Relaxed structures: Hf5N2

In Hf5N2, one Hf atom in 20 (site 3 of 3) was replaced by Ti or Bi. All runs used one cell of 28 atoms, in which the atoms and the lattice relaxed.

Hf5N2 (P-1), relaxed in r2SCAN:
{"group": "P-1", "cell": {"a": 5.504, "b": 6.095, "c": 7.614, "alpha": 76.51, "beta": 68.82, "gamma": 90.0}, "sites": [["Hf", "2i", 0.0885, 0.7499, 0], ["Hf", "2i", 0.1277, 0.6396, 0.5946], ["Hf", "2i", 0.2776, 0.1395, 0.5946], ["Hf", "2i", 0.3234, 0.0368, 0.2046], ["Hf", "2i", 0.472, 0.5368, 0.2046], ["N", "2i", 0.097, 0.6982, 0.3014], ["N", "2i", 0.3985, 0.8018, 0.6986]]}

Hf5N2 (P-1), relaxed in PBEsol:
{"group": "P-1", "cell": {"a": 5.453, "b": 6.06, "c": 7.561, "alpha": 103.55, "beta": 111.13, "gamma": 90.0}, "sites": [["Hf", "2i", 0.0863, 0.7499, 0], ["Hf", "2i", 0.1281, 0.6398, 0.4058], ["Hf", "2i", 0.2776, 0.1397, 0.4057], ["Hf", "2i", 0.3244, 0.0369, 0.7965], ["Hf", "2i", 0.472, 0.5369, 0.7964], ["N", "2i", 0.0968, 0.6982, 0.6991], ["N", "2i", 0.3978, 0.8018, 0.301]]}

Hf5N2 (P-1), relaxed in HSE06:
{"group": "P-1", "cell": {"a": 5.51, "b": 6.104, "c": 7.63, "alpha": 76.49, "beta": 68.84, "gamma": 90.0}, "sites": [["Hf", "2i", 0.089, 0.7498, 0], ["Hf", "2i", 0.128, 0.6383, 0.5945], ["Hf", "2i", 0.2775, 0.1383, 0.5945], ["Hf", "2i", 0.3236, 0.035, 0.2055], ["Hf", "2i", 0.471, 0.5351, 0.2055], ["N", "2i", 0.097, 0.6982, 0.3018], ["N", "2i", 0.3989, 0.8018, 0.6982]]}

Ti substituting for Hf (site 3 of 3) in Hf5N2 (P-1), 1 in 20, relaxed in r2SCAN:
28
Lattice="7.0929 -2.7513 0.0036 -1.5331 5.4858 5.8971 -1.5084 -5.4554 5.8751" pbc="T T T"
Hf -0.357 -0.451 1.467
N 1.707 -1.297 1.75
Hf 3.668 -2.319 2.107
Hf 4.84 -5.072 3.15
Hf 4.816 0.402 3.152
Hf 1.911 -0.391 3.748
N 3.889 -1.382 4.106
Hf 5.946 -2.272 4.417
N 0.908 1.356 4.73
N 0.925 -4.14 4.752
Hf 2.892 -3.146 5.071
Hf 2.901 2.325 5.076
Hf -0.011 -2.357 5.691
Hf -0.007 3.164 5.692
Hf 4.053 -5.867 6.089
Hf 4.068 -0.396 6.101
Ti 1.192 -5.039 6.68
Hf 1.14 0.415 6.713
N 3.101 -4.102 7.046
N 3.133 1.389 7.064
Hf 5.184 -3.208 7.363
N 0.152 -1.349 7.666
Hf 2.139 -2.336 8.011
Hf -0.785 -3.119 8.623
Hf -0.774 2.361 8.629
Hf 0.375 -0.391 9.663
N 2.371 -1.37 9.997
Hf -2.657 0.501 10.305

Ti substituting for Hf (site 3 of 3) in Hf5N2 (P-1), 1 in 20, relaxed in PBEsol:
28
Lattice="7.0454 -2.7292 -0.0033 -1.5292 5.4401 5.8647 -1.5016 -5.4056 5.8397" pbc="T T T"
Hf -0.354 -0.437 1.456
N 1.695 -1.28 1.735
Hf 3.643 -2.298 2.088
Hf 4.815 -5.029 3.129
Hf 4.787 0.397 3.133
Hf 1.899 -0.385 3.725
N 3.863 -1.373 4.08
Hf 5.901 -2.263 4.387
N 0.911 -4.106 4.722
N 0.894 1.342 4.701
Hf 2.867 -3.117 5.036
Hf 2.874 2.306 5.042
Hf -0.024 -2.337 5.655
Hf -0.019 3.137 5.655
Hf 4.029 -5.815 6.05
Hf 4.043 -0.391 6.065
Ti 1.182 -4.996 6.637
Hf 1.129 0.413 6.674
N 3.075 -4.065 7
N 3.11 1.381 7.021
Hf 5.14 -3.171 7.313
N 0.14 -1.33 7.62
Hf 2.113 -2.316 7.959
Hf -0.794 -3.088 8.567
Hf -0.78 2.348 8.578
Hf 0.366 -0.386 9.606
N 2.349 -1.357 9.934
Hf -2.65 0.49 10.246

Ti substituting for Hf (site 3 of 3) in Hf5N2 (P-1), 1 in 20, relaxed in HSE06:
28
Lattice="7.1098 -2.7517 0.005 -1.5351 5.4879 5.9074 -1.5105 -5.4555 5.8836" pbc="T T T"
Hf -0.36 -0.449 1.472
N 1.716 -1.29 1.75
Hf 3.672 -2.321 2.117
Hf 4.85 -5.079 3.142
Hf 4.825 0.396 3.145
Hf 1.92 -0.386 3.747
N 3.896 -1.384 4.113
Hf 5.963 -2.273 4.424
N 0.915 1.358 4.738
N 0.931 -4.144 4.768
Hf 2.897 -3.144 5.087
Hf 2.906 2.327 5.093
Hf -0.007 -2.363 5.715
Hf -0.003 3.163 5.714
Hf 4.06 -5.864 6.086
Hf 4.077 -0.389 6.098
Ti 1.207 -5.033 6.683
Hf 1.147 0.415 6.717
N 3.101 -4.105 7.056
N 3.139 1.389 7.077
Hf 5.195 -3.207 7.378
N 0.156 -1.347 7.678
Hf 2.142 -2.337 8.032
Hf -0.78 -3.114 8.649
Hf -0.77 2.368 8.657
Hf 0.383 -0.388 9.672
N 2.377 -1.37 10.016
Hf -2.659 0.5 10.32

Bi substituting for Hf (site 3 of 3) in Hf5N2 (P-1), 1 in 20, relaxed in r2SCAN:
28
Lattice="7.0767 -2.7542 0.0001 -1.5071 5.5569 5.8309 -1.5919 -5.6776 5.9209" pbc="T T T"
Hf 6.638 -3.364 1.53
N 1.594 -1.672 1.923
Hf 3.665 -2.382 2.103
Hf 4.734 -5.144 3.229
Hf 4.785 0.496 3.184
Hf 1.828 -0.46 3.797
N 3.806 -1.435 4.077
Hf 5.919 -2.198 4.389
N 0.904 -4.018 4.488
N 0.922 1.385 4.698
Hf 2.94 2.342 4.991
Hf 2.903 -3.32 5.085
Hf -0.014 3.218 5.549
Hf -0.055 -2.388 5.585
Hf 3.977 -0.415 6.062
Hf 3.913 -6.068 6.207
Hf 1.111 0.347 6.677
Bi 0.906 -5.248 6.844
N 3.083 1.39 7.002
N 3.329 -4.102 7.163
Hf -1.803 -0.645 7.334
N 0.188 -1.526 7.658
Hf 2.19 -2.355 7.992
Hf -0.946 2.134 8.346
Hf -0.783 -3.34 8.595
Hf 0.334 -0.498 9.676
N 2.34 -1.473 10.003
Hf -2.721 0.49 10.34

Bi substituting for Hf (site 3 of 3) in Hf5N2 (P-1), 1 in 20, relaxed in PBEsol:
28
Lattice="7.0267 -2.7241 0.0013 -1.4956 5.4959 5.7931 -1.5842 -5.6269 5.8926" pbc="T T T"
Hf 6.59 -3.304 1.517
N 1.568 -1.608 1.88
Hf 3.627 -2.357 2.095
Hf 4.707 -5.096 3.22
Hf 4.767 0.477 3.165
Hf 1.813 -0.478 3.776
N 3.801 -1.406 4.059
Hf 5.88 -2.191 4.358
N 0.859 -4.06 4.494
N 0.916 1.363 4.673
Hf 2.86 -3.268 5.028
Hf 2.915 2.314 4.962
Hf -0.022 3.177 5.53
Hf -0.043 -2.367 5.555
Hf 3.967 -0.423 6.044
Hf 3.897 -6.001 6.172
Hf 1.103 0.351 6.642
Bi 0.922 -5.21 6.808
N 3.066 1.369 6.966
N 3.285 -4.063 7.105
Hf -1.799 -0.616 7.279
N 0.177 -1.505 7.612
Hf 2.162 -2.349 7.943
Hf -0.909 2.129 8.331
Hf -0.793 -3.311 8.554
Hf 0.32 -0.522 9.628
N 2.32 -1.469 9.943
Hf -2.699 0.455 10.279

Bi substituting for Hf (site 3 of 3) in Hf5N2 (P-1), 1 in 20, relaxed in HSE06:
28
Lattice="7.0891 -2.7599 0.0018 -1.5116 5.5599 5.8461 -1.5895 -5.6798 5.9374" pbc="T T T"
Hf 6.654 -3.364 1.534
N 1.606 -1.68 1.922
Hf 3.674 -2.389 2.116
Hf 4.744 -5.153 3.222
Hf 4.793 0.494 3.191
Hf 1.839 -0.454 3.797
N 3.809 -1.443 4.091
Hf 5.929 -2.207 4.404
N 0.9 -4.019 4.495
N 0.925 1.377 4.712
Hf 2.945 2.34 5.009
Hf 2.899 -3.329 5.114
Hf -0.053 -2.408 5.618
Hf -0.001 3.217 5.57
Hf 3.982 -0.411 6.069
Hf 3.912 -6.07 6.21
Hf 1.116 0.333 6.687
Bi 0.917 -5.233 6.865
N 3.087 1.389 7.018
N 3.346 -4.112 7.201
Hf -1.804 -0.645 7.353
N 0.187 -1.526 7.681
Hf 2.191 -2.359 8.019
Hf -0.949 2.142 8.373
Hf -0.773 -3.332 8.634
Hf 0.34 -0.495 9.698
N 2.345 -1.47 10.03
Hf 4.361 -2.27 10.365
